Orthorhombic Ti3NiSi4 from first principles

The starting structure is that of TiSi (Pnma), with 1/4 of the Ti replaced by Ni in one ordered arrangement.

VASP relaxed the cell in PBE, with PBE PAW potentials (Si, Ti_sv, Ni), a 450 eV cutoff, Gaussian smearing of 0.1 eV. A copy was also relaxed with the machine-learned potential PET-OMat-S and r2SCAN (GPAW).

Computing times, on virtual CPUs of a shared server
Method | k-points | One run
PBE (VASP) | 9×4×5 | not given
r2SCAN (GPAW) | 9×4×5 | 9.4 min on 8 CPUs
PET-OMat-S | n/a | under 1 s on 1 CPU
One run is the wall time to compute the 16-atom cell from scratch, at fixed geometry with those k-points, plus any analysis of its bands, orbitals and charges, which differs between methods.

The density of states is a broadened average over interpolated bands, and can be 20% or more from the value at the Fermi level itself. The properties listed below are for a state with no moment on Ni. The k-mesh alone can make changes of about 3% in the density of states, so its trend here is hardly resolved.

The crystal is orthorhombic (Pmc21). Its primitive cell in fractional coordinates:
a, b, c = 3.647, 9.616, 6.555 Å; α, β, γ = 90°, 90°, 90°
Si 0.5 0.2905 0.456
Si 0 0.9657 0.5341
Si 0 0.0343 0.0341
Si 0.5 0.1862 0.9638
Si 0.5 0.8138 0.4638
Si 0 0.4471 0.5427
Si 0 0.5529 0.0427
Si 0.5 0.7095 0.956
Ti 0 0.1907 0.6938
Ti 0 0.3011 0.1781
Ti 0.5 0.5633 0.3241
Ti 0 0.6989 0.6781
Ti 0 0.8093 0.1938
Ti 0.5 0.4367 0.8241
Ni 0.5 0.0624 0.3074
Ni 0.5 0.9376 0.8074

Formation energy (eV/atom): PBE gives −0.575, PET-OMat-S gives −0.574
Bulk modulus (GPa): PET-OMat-S gives 144
Density of states within 0.4 eV of E_F (states/eV per atom): PBE gives 0.55, r2SCAN gives 0.50

At 0 K, PET-OMat-S finds no imaginary vibration in a supercell of 64 atoms.